Computed properties of In2Al2PNSb2 (Pmm2)

In2Al2PNSb2 was built from InGaPSb (P-4m2; itself made from InSb by substitution) by replacing Ga by Al, then making a 1 + 1 superlattice of P and N (001) planes (on the ordered crystal's own axes).

VASP relaxed the cell in r2SCAN, with PBE PAW potentials (N, Al, P, In_d, Sb), a 520 eV cutoff, Gaussian smearing of 0.1 eV. A copy was also relaxed with PBEsol (VASP) and the machine-learned potential PET-OMat-S.

Computing times, on virtual CPUs of a shared AMD EPYC server
Method | k-points | One run
r2SCAN (VASP) | 9×9×3 | not given
r2SCAN (GPAW) | 9×9×3 | 5.7 min on 8 CPUs
PBEsol (VASP) | 9×9×3 | not given
MGGAC (VASP) | 9×9×3 | not given
r2SCAN+rVV10 (VASP) | 9×9×3 | not given
HSE06 (VASP) | 5×5×2 | not given
PET-OMat-S | n/a | under 1 s on 1 CPU
One run is the wall time to compute the 8-atom cell from scratch, at fixed geometry with those k-points, plus any analysis of its bands, orbitals and charges, which differs between methods.

The formation energy's elemental references include orthorhombic P. The density of states is a broadened average over interpolated bands, and can be 20% or more from the value at the Fermi level itself.

Method | Formation energy (eV/atom) | Volume per atom (Å³) | Bulk modulus (GPa) | Density of states within 0.4 eV of E_F (states/eV per atom)
r2SCAN | −0.144 | 23.85 | n/a | 0.16
PBEsol | −0.038 | 23.56 | n/a | 0.21
PET-OMat-S | −0.056 | 24.44 | 60 | n/a

It has no band gap in r2SCAN.

At 0 K, PET-OMat-S finds no imaginary vibration in a supercell of 32 atoms.

The crystal is orthorhombic, Pmm2 (No. 25), with a = 3.932 Å, b = 4.170 Å, c = 11.635 Å. Its sites are N 1a (0, 0, 0.2242); P 1a (0, 0, 0.7747); Al 1b (0, 1/2, 0.8810), 1c (1/2, 0, 0.1635); In 1c (1/2, 0, 0.6367), 1b (0, 1/2, 0.3107); Sb 1d (1/2, 1/2, 0.0267), 1d (1/2, 1/2, 0.4825).